Relaxed structures: PbBPO5

Hydrostatic pressure was applied to PbBPO5. The atoms and the lattice relaxed at each pressure.

PbBPO5 (P3121), relaxed in HSE06 (VASP):
{"group": "P3_121", "cell": {"a": 6.942, "c": 6.885}, "sites": [["B", "3a", 0, 0.098, "2/3"], ["O", "3b", 0, 0.0431, "1/6"], ["O", "6c", 0.1383, 0.5576, 0.0252], ["O", "6c", 0.1453, 0.8144, 0.294], ["P", "3b", 0, 0.6008, "1/6"], ["Pb", "3a", 0, 0.6121, "2/3"]]}

PbBPO5 (P3121), relaxed in PBEsol (GPAW):
{"group": "P3_121", "cell": {"a": 6.924, "c": 6.865}, "sites": [["B", "3a", 0, 0.0994, "2/3"], ["O", "3b", 0, 0.0439, "1/6"], ["O", "6c", 0.1378, 0.5527, 0.0195], ["O", "6c", 0.1498, 0.8148, 0.2947], ["P", "3b", 0, 0.597, "1/6"], ["Pb", "3a", 0, 0.6129, "2/3"]]}

PbBPO5 (P3121), relaxed in MS-B86bl (VASP):
{"group": "P3_121", "cell": {"a": 7.013, "c": 6.937}, "sites": [["B", "3a", 0, 0.098, "2/3"], ["O", "3b", 0, 0.0435, "1/6"], ["O", "6c", 0.1375, 0.5576, 0.0242], ["O", "6c", 0.1461, 0.8149, 0.2941], ["P", "3b", 0, 0.601, "1/6"], ["Pb", "3a", 0, 0.6141, "2/3"]]}

PbBPO5 (P3121), at 1.5 GPa, relaxed in HSE06 (VASP):
{"group": "P3_121", "cell": {"a": 6.903, "c": 6.859}, "sites": [["B", "3a", 0, 0.0983, "2/3"], ["O", "3b", 0, 0.0438, "1/6"], ["O", "6c", 0.138, 0.5559, 0.0239], ["O", "6c", 0.1467, 0.8142, 0.2935], ["P", "3b", 0, 0.5994, "1/6"], ["Pb", "3a", 0, 0.6111, "2/3"]]}

PbBPO5 (P3121), at 1.5 GPa, relaxed in PBEsol (GPAW):
{"group": "P3_121", "cell": {"a": 6.888, "c": 6.836}, "sites": [["B", "3a", 0, 0.0997, "2/3"], ["O", "3b", 0, 0.0448, "1/6"], ["O", "6c", 0.1374, 0.5511, 0.0181], ["O", "6c", 0.1512, 0.8148, 0.2942], ["P", "3b", 0, 0.5958, "1/6"], ["Pb", "3a", 0, 0.6119, "2/3"]]}

PbBPO5 (P3121), at 1.5 GPa, relaxed in r2SCAN (VASP):
{"group": "P3_121", "cell": {"a": 6.886, "c": 6.853}, "sites": [["B", "3a", 0, 0.0985, "2/3"], ["O", "3b", 0, 0.0447, "1/6"], ["O", "6c", 0.1374, 0.5536, 0.0221], ["O", "6c", 0.1488, 0.814, 0.2926], ["P", "3b", 0, 0.5975, "1/6"], ["Pb", "3a", 0, 0.609, "2/3"]]}

PbBPO5 (P3121), at 1.5 GPa, relaxed in MS-B86bl (VASP):
{"group": "P3_121", "cell": {"a": 6.97, "c": 6.907}, "sites": [["B", "3a", 0, 0.0984, "2/3"], ["O", "3b", 0, 0.0444, "1/6"], ["O", "6c", 0.1372, 0.5557, 0.0228], ["O", "6c", 0.1476, 0.8148, 0.2935], ["P", "3b", 0, 0.5995, "1/6"], ["Pb", "3a", 0, 0.613, "2/3"]]}

PbBPO5 (P3121), at 3 GPa, relaxed in HSE06 (VASP):
{"group": "P3_121", "cell": {"a": 6.869, "c": 6.832}, "sites": [["B", "3a", 0, 0.0987, "2/3"], ["O", "3b", 0, 0.0446, "1/6"], ["O", "6c", 0.1378, 0.5543, 0.0227], ["O", "6c", 0.148, 0.8142, 0.293], ["P", "3b", 0, 0.5982, "1/6"], ["Pb", "3a", 0, 0.6105, "2/3"]]}

PbBPO5 (P3121), at 3 GPa, relaxed in PBEsol (GPAW):
{"group": "P3_121", "cell": {"a": 6.854, "c": 6.809}, "sites": [["B", "3a", 0, 0.1001, "2/3"], ["O", "3b", 0, 0.0457, "1/6"], ["O", "6c", 0.1371, 0.5497, 0.0168], ["O", "6c", 0.1525, 0.8148, 0.2936], ["P", "3b", 0, 0.5947, "1/6"], ["Pb", "3a", 0, 0.6114, "2/3"]]}

PbBPO5 (P3121), at 3 GPa, relaxed in r2SCAN (VASP):
{"group": "P3_121", "cell": {"a": 6.854, "c": 6.827}, "sites": [["B", "3a", 0, 0.0989, "2/3"], ["O", "3b", 0, 0.0456, "1/6"], ["O", "6c", 0.1371, 0.5522, 0.0208], ["O", "6c", 0.15, 0.814, 0.2921], ["P", "3b", 0, 0.5964, "1/6"], ["Pb", "3a", 0, 0.6086, "2/3"]]}

PbBPO5 (P3121), at 3 GPa, relaxed in MS-B86bl (VASP):
{"group": "P3_121", "cell": {"a": 6.931, "c": 6.88}, "sites": [["B", "3a", 0, 0.0988, "2/3"], ["O", "3b", 0, 0.0452, "1/6"], ["O", "6c", 0.137, 0.554, 0.0215], ["O", "6c", 0.149, 0.8147, 0.293], ["P", "3b", 0, 0.5981, "1/6"], ["Pb", "3a", 0, 0.6122, "2/3"]]}

PbBPO5 (P3121), at 6 GPa, relaxed in HSE06 (VASP):
{"group": "P3_121", "cell": {"a": 6.807, "c": 6.782}, "sites": [["B", "3a", 0, 0.0994, "2/3"], ["O", "3b", 0, 0.0462, "1/6"], ["O", "6c", 0.1371, 0.5517, 0.0203], ["O", "6c", 0.1504, 0.8141, 0.2921], ["P", "3b", 0, 0.5962, "1/6"], ["Pb", "3a", 0, 0.6097, "2/3"]]}

PbBPO5 (P3121), at 6 GPa, relaxed in PBEsol (GPAW):
{"group": "P3_121", "cell": {"a": 6.794, "c": 6.759}, "sites": [["B", "3a", 0, 0.1007, "2/3"], ["O", "3b", 0, 0.0474, "1/6"], ["O", "6c", 0.1363, 0.5472, 0.0144], ["O", "6c", 0.1549, 0.8149, 0.2926], ["P", "3b", 0, 0.5927, "1/6"], ["Pb", "3a", 0, 0.6109, "2/3"]]}

PbBPO5 (P3121), at 6 GPa, relaxed in r2SCAN (VASP):
{"group": "P3_121", "cell": {"a": 6.797, "c": 6.779}, "sites": [["B", "3a", 0, 0.0995, "2/3"], ["O", "3b", 0, 0.0471, "1/6"], ["O", "6c", 0.1364, 0.5498, 0.0186], ["O", "6c", 0.1522, 0.814, 0.2912], ["P", "3b", 0, 0.5945, "1/6"], ["Pb", "3a", 0, 0.6083, "2/3"]]}

PbBPO5 (P3121), at 6 GPa, relaxed in MS-B86bl (VASP):
{"group": "P3_121", "cell": {"a": 6.864, "c": 6.828}, "sites": [["B", "3a", 0, 0.0995, "2/3"], ["O", "3b", 0, 0.0468, "1/6"], ["O", "6c", 0.1364, 0.5511, 0.0191], ["O", "6c", 0.1515, 0.8146, 0.292], ["P", "3b", 0, 0.5959, "1/6"], ["Pb", "3a", 0, 0.6109, "2/3"]]}
